Relaxed structures: GaCl2

Biaxial strain was applied to GaCl2 in the (001) plane. Positive strain is tensile. The atoms and the rest of the lattice relaxed, so that the only stress is the imposed one.

GaCl2 (Pnna), -1.5% biaxial strain in the (001) plane, relaxed in PBEsol:
{"group": "Pnna", "cell": {"a": 6.974, "b": 9.32, "c": 9.593}, "sites": [["Cl", "8e", 0.0007, 0.5434, 0.1878], ["Cl", "8e", 0.1647, 0.184, 0.0527], ["Ga", "4c", 0.25, 0, 0.1796], ["Ga", "4d", 0.1659, 0.75, 0.75]]}

GaCl2 (Pnna), +1.5% biaxial strain in the (001) plane, relaxed in PBEsol:
{"group": "Pnna", "cell": {"a": 7.186, "b": 9.604, "c": 9.417}, "sites": [["Cl", "8e", 0.0026, 0.538, 0.1885], ["Cl", "8e", 0.1732, 0.1816, 0.0527], ["Ga", "4c", 0.25, 0, 0.1814], ["Ga", "4d", 0.1474, 0.75, 0.75]]}

GaCl2 (Pnna), +3% biaxial strain in the (001) plane, relaxed in PBEsol (doubtful):
{"group": "Pnna", "cell": {"a": 7.292, "b": 9.746, "c": 9.38}, "sites": [["Cl", "8e", 0.0047, 0.5345, 0.1886], ["Cl", "8e", 0.1785, 0.1805, 0.0534], ["Ga", "4c", 0.25, 0, 0.1823], ["Ga", "4d", 0.1309, 0.75, 0.75]]}

GaCl2 (Pnna), +3% biaxial strain in the (001) plane, other dimensions held, relaxed in PBEsol:
{"group": "Pnna", "cell": {"a": 7.292, "b": 9.746, "c": 9.496}, "sites": [["Cl", "8e", 0.0049, 0.5344, 0.1894], ["Cl", "8e", 0.178, 0.1802, 0.0549], ["Ga", "4c", 0.25, 0, 0.1825], ["Ga", "4d", 0.1294, 0.75, 0.75]]}
